Relaxed structures: Fe6PtNi

One point defect at a time was put into Fe6PtNi: Fe-on-Ni antisite; Pt vacancy; Fe-on-Pt antisite. The perfect cell has 32 atoms. Its lattice was held, and the atoms relaxed.

Fe6PtNi (Fm-3m), spin-polarized, relaxed in PBE (VASP):
{"group": "Fm-3m", "cell": {"a": 7.345}, "sites": [["Fe", "24d", 0, 0.25, 0.25], ["Ni", "4b", 0, 0, 0.5], ["Pt", "4a", 0, 0, 0]]}

A neutral Fe-on-Ni antisite in Fe6PtNi (Fm-3m), 32-atom cell, spin-polarized, relaxed in PBE (VASP):
{"group": "Pm-3m", "cell": {"a": 7.345}, "sites": [["Fe", "1b", 0.5, 0.5, 0.5], ["Fe", "12i", 0, 0.2494, 0.2494], ["Fe", "12j", 0.2481, 0.2481, 0.5], ["Ni", "3d", 0, 0, 0.5], ["Pt", "1a", 0, 0, 0], ["Pt", "3c", 0, 0.5, 0.5]]}

A neutral Pt vacancy in Fe6PtNi (Fm-3m), 32-atom cell, spin-polarized, relaxed in PBE (VASP):
{"group": "Pm-3m", "cell": {"a": 7.345}, "sites": [["Fe", "12i", 0, 0.2429, 0.2429], ["Fe", "12j", 0.2478, 0.2478, 0.5], ["Ni", "1b", 0.5, 0.5, 0.5], ["Ni", "3d", 0, 0, 0.5], ["Pt", "3c", 0, 0.5, 0.5]]}

A neutral Fe-on-Pt antisite in Fe6PtNi (Fm-3m), 32-atom cell, spin-polarized, relaxed in PBE (VASP):
{"group": "Pm-3m", "cell": {"a": 7.345}, "sites": [["Fe", "1a", 0, 0, 0], ["Fe", "12i", 0, 0.2464, 0.2464], ["Fe", "12j", 0.2491, 0.2491, 0.5], ["Ni", "1b", 0.5, 0.5, 0.5], ["Ni", "3d", 0, 0, 0.5], ["Pt", "3c", 0, 0.5, 0.5]]}
